Tetragonal ZrIrCuZn from first principles

ZrIrCuZn was built from ZrIrPtZn (I-4m2) by replacing Pt by Cu.

Method
We optimised the atoms and lattice with plane-wave r2SCAN, keeping the symmetry. For comparison we relaxed it with the hybrid HSE06.

Computing times, on virtual CPUs of a shared AMD EPYC server
Method | k-points | One run
r2SCAN | 13×13×13 | 85 s on 1 CPU
r2SCAN+D3(BJ) | 13×13×13 | 52 s on 1 CPU
HSE06 | 11×11×11 | 39 s on 8 CPUs
One run is the wall time to compute the 4-atom cell from scratch, at fixed geometry with those k-points, plus any analysis of its bands, orbitals and charges, which differs between methods.

A machine-learned potential finds that this structure, once disturbed, distorts and gains at least 31 meV per atom. The plasma energy is the unscreened one, from the bands' slopes on the Fermi surface, which was sampled on a fine grid of its own, and not on the k-mesh. It is not the plasmon's energy, which is shifted by transitions between bands. Among metals that have been measured, Drude fits to optical data mostly come within 10% of such values for simple and noble metals. They are up to about 40% lower for transition metals and their compounds, and lower still for strongly correlated ones. The mean over directions is a root mean square. Spin-orbit coupling can matter with Ir: in tests on metals with 5d elements, it lowered the plasma energy by 5% typically and 17% at most. The product ρλ of resistivity and mean free path follows from the Fermi surface alone, which was sampled on a fine grid of its own, and not on the k-mesh. It assumes one mean free path λ for all electrons, and gives neither ρ nor λ by itself. The smaller it is, the less resistivity a thin film's or wire's surfaces add. As a guide to real films it is rough: among metals that have been measured, fits to resistivity against thickness match it for some, and are larger for most, at times tenfold. The mean over directions is a harmonic one. Spin-orbit coupling can matter with Ir: in tests on W and Pt, it raised ρλ by 10 to 25%. HSE06 tends to make a metal's bands too wide and its moments too large, so a GGA is often nearer to measurement.

Structure
The crystal is tetragonal (I-4m2). Its primitive cell in POSCAR format:
ZrIrCuZn
1.0
-2.0321 2.0321 3.704
2.0321 -2.0321 3.704
2.0321 2.0321 -3.704
Zn Zr Ir Cu
1 1 1 1
Direct
0.5 0.5 0
0 0 0
0.25 0.75 0.5
0.75 0.25 0.5

Properties
Method | Formation energy (eV/atom) | Volume per atom (Å³) | Drude plasma energy (mean over directions), in eV | Resistivity times mean free path, ρλ (mean over directions), in 10⁻¹⁶ Ω m²
r2SCAN | −0.443 | 15.30 | 3.21 | 18.6
HSE06 | −0.472 | 15.40 | n/a | n/a

It has no band gap in r2SCAN. It has none in HSE06 either. The hybrid HSE12s+SOC in a DFT program has no result, as it relaxes the crystal to another structure.

Stability
At 0 K, PBEsol in a DFT program finds no imaginary vibration at the zone centre, though the machine-learned potential PET-OMat-S finds almost no stiffness against one strain.